Relaxed structures: La2AuGe

One point defect at a time was put into La2AuGe: Ge vacancy; La-on-Au antisite; Au interstitial. The perfect cell has 32 atoms. Its lattice was held, and the atoms relaxed.

La2AuGe (P4/mmm), relaxed in PBEsol:
{"group": "P4/mmm", "cell": {"a": 3.643, "c": 7.645}, "sites": [["Au", "1c", 0.5, 0.5, 0], ["Ge", "1d", 0.5, 0.5, 0.5], ["La", "2g", 0, 0, 0.2532]]}

A neutral Ge vacancy in La2AuGe (P4/mmm), 32-atom cell, relaxed in PBEsol:
{"group": "I4/mmm", "cell": {"a": 10.303, "c": 15.29}, "sites": [["Au", "4d", 0, 0.5, 0.25], ["Au", "4e", 0, 0, 0.2439], ["Au", "8f", 0.25, 0.25, 0.25], ["Ge", "2b", 0, 0, 0.5], ["Ge", "4c", 0, 0.5, 0], ["Ge", "8h", 0.2401, 0.2401, 0], ["La", "16n", 0, 0.2464, 0.3803], ["La", "16n", 0, 0.2536, 0.125]]}

A neutral La-on-Au antisite in La2AuGe (P4/mmm), 32-atom cell, relaxed in PBEsol:
32
Lattice="-7.285 7.285 0 -7.285 -7.285 0 0 -7.285 7.6448" pbc="T T T"
Au -12.758 -1.559 0.006
Au -5.475 1.743 0.094
La -5.48 -5.277 0.487
La -10.964 -3.684 1.92
La -7.432 -3.541 1.939
La -3.524 -3.542 1.943
La -7.275 3.6 1.919
La -7.271 -0.001 1.969
La -3.681 -0.001 1.971
La -7.437 -7.431 2.054
La -10.801 -0.144 2.058
Ge -5.481 -5.415 3.602
Ge -5.478 -9.107 3.836
Ge -9.069 -5.417 3.835
Ge -1.881 -5.417 3.836
Ge -5.479 -1.945 3.818
Ge -12.763 -5.415 3.876
Ge -9.09 -1.878 3.876
Ge -1.862 -1.878 3.876
La -10.908 -7.323 5.57
La -7.333 -0.038 5.572
La -7.374 -10.844 5.662
La -7.244 -7.219 5.706
La -3.712 -7.218 5.704
La -10.865 -3.56 5.66
La -7.23 -3.704 5.783
La -3.723 -3.705 5.781
Au -9.165 -9.004 7.539
Au -9.081 -1.72 7.539
Au -5.473 -9.14 7.621
Au -9.275 -5.594 7.628
Au -1.684 -5.594 7.627

A neutral Au interstitial in La2AuGe (P4/mmm), 32-atom cell, relaxed in PBEsol:
33
Lattice="-7.285 7.285 0 -7.285 -7.285 0 0 -7.285 7.6448" pbc="T T T"
Au -5.659 1.621 0.035
Au -5.553 -1.56 0.071
Au -8.842 1.725 0.072
Au -9.005 -1.72 0.528
La -3.469 -3.473 1.247
La -7.658 -7.663 1.727
La -3.602 0.176 1.922
La -7.104 3.677 1.922
La -7.107 -3.739 1.954
La -10.856 -3.574 2.028
La -11.021 0.176 1.956
La -7.2 0.079 2.232
Ge -5.579 -8.91 3.806
Ge -6.241 -6.243 3.806
Ge -8.904 -5.583 3.806
Ge -12.615 -5.335 3.806
Ge -1.937 -4.979 3.806
Au -4.52 -4.522 3.806
Ge -2.118 -2.125 3.806
Ge -4.977 -1.94 3.806
Ge -9.075 -1.793 3.806
La -7.2 0.079 5.38
La -10.856 -3.574 5.584
La -7.104 -10.893 5.69
La -10.887 -7.109 5.689
La -3.736 -7.109 5.656
La -7.107 -3.739 5.658
La -7.658 -7.663 5.885
La -3.469 -3.473 6.365
Au -9.005 -1.72 7.084
Au -8.842 -12.845 7.539
Au -12.838 -8.845 7.541
Au -12.944 -5.664 7.576
